Relaxed structures: Ge

Biaxial strain was applied to pure Ge in the (0001) plane. Positive strain is tensile. The atoms and the rest of the lattice relaxed, so that the only stress is the imposed one.

Ge (R-3), +0.8% biaxial strain in the (0001) plane, relaxed in PBE:
{"group": "R-3", "cell": {"a": 10.096, "c": 5.941}, "sites": [["Ge", "6c", 0, 0, 0.284], ["Ge", "18f", 0.0381, 0.2672, 0.2397]]}

Ge (R-3), +1.6% biaxial strain in the (0001) plane, relaxed in PBE:
{"group": "R-3", "cell": {"a": 10.176, "c": 5.913}, "sites": [["Ge", "6c", 0, 0, 0.2825], ["Ge", "18f", 0.0388, 0.2672, 0.2395]]}

Ge (R-3), +2.4% biaxial strain in the (0001) plane, relaxed in PBE:
{"group": "R-3", "cell": {"a": 10.256, "c": 5.886}, "sites": [["Ge", "6c", 0, 0, 0.281], ["Ge", "18f", 0.0394, 0.2672, 0.2395]]}

Ge (R-3), +2.4% biaxial strain in the (0001) plane, other dimensions held, relaxed in PBE:
{"group": "R-3", "cell": {"a": 10.256, "c": 5.97}, "sites": [["Ge", "6c", 0, 0, 0.2839], ["Ge", "18f", 0.0386, 0.2674, 0.2425]]}
